Crystal record: Mo3VS8 (Pmm2)

Mo3VS8 was derived from W3VS8 (Pmm2; itself made from WS2 by substitution) by replacing W by Mo.

Method
The DFT code relaxed the cell in PBE+D3(BJ), with the DFT code's soft PAW datasets, plane waves to 420 eV, Gaussian smearing of 0.1 eV.

Computing times, on virtual CPUs of a shared Intel Xeon (Granite Rapids) server
Method | k-points | One run
PBE+D3(BJ) | 10×3×6 | 2.3 min on 1 CPU
r2SCAN | 10×3×6 | 98 s on 1 CPU
One run is the wall time to compute the 12-atom cell from scratch, at fixed geometry with those k-points, plus any analysis of its bands, orbitals and charges, which differs between methods.

The density of states is a broadened average over interpolated bands, and can be 20% or more from the value at the Fermi level itself. The formation energy's elemental references include the S8 molecule.

Structure
data_Mo3VS8
_symmetry_space_group_name_H-M 'Pmm2'
_symmetry_Int_Tables_number 25
_cell_length_a 3.148
_cell_length_b 11.861
_cell_length_c 5.458
_cell_angle_alpha 90
_cell_angle_beta 90
_cell_angle_gamma 90
loop_
_atom_site_label
_atom_site_fract_x
_atom_site_fract_y
_atom_site_fract_z
S1 0.5 0.3714 0.1607
S2 0.5 0.1317 0.8325
S3 0 0.3736 0.6745
S4 0 0.1318 0.3328
V1 0.5 0.5 0.8325
Mo1 0.5 0 0.1659
Mo2 0 0 0.6659
Mo3 0 0.5 0.3347

Properties
Method | Formation energy (eV/atom) | Volume per atom (Å³) | Density of states within 0.4 eV of E_F (states/eV per atom)
PBE+D3(BJ) | −1.008 | 16.98 | 0.24

It has no band gap in PBE+D3(BJ), and the states at the Fermi level are mainly V d, Mo d and S p. The tight-binding model GFN1-xTB disagrees on the density of states within 0.4 eV of E_F, giving 0.47 states/eV per atom.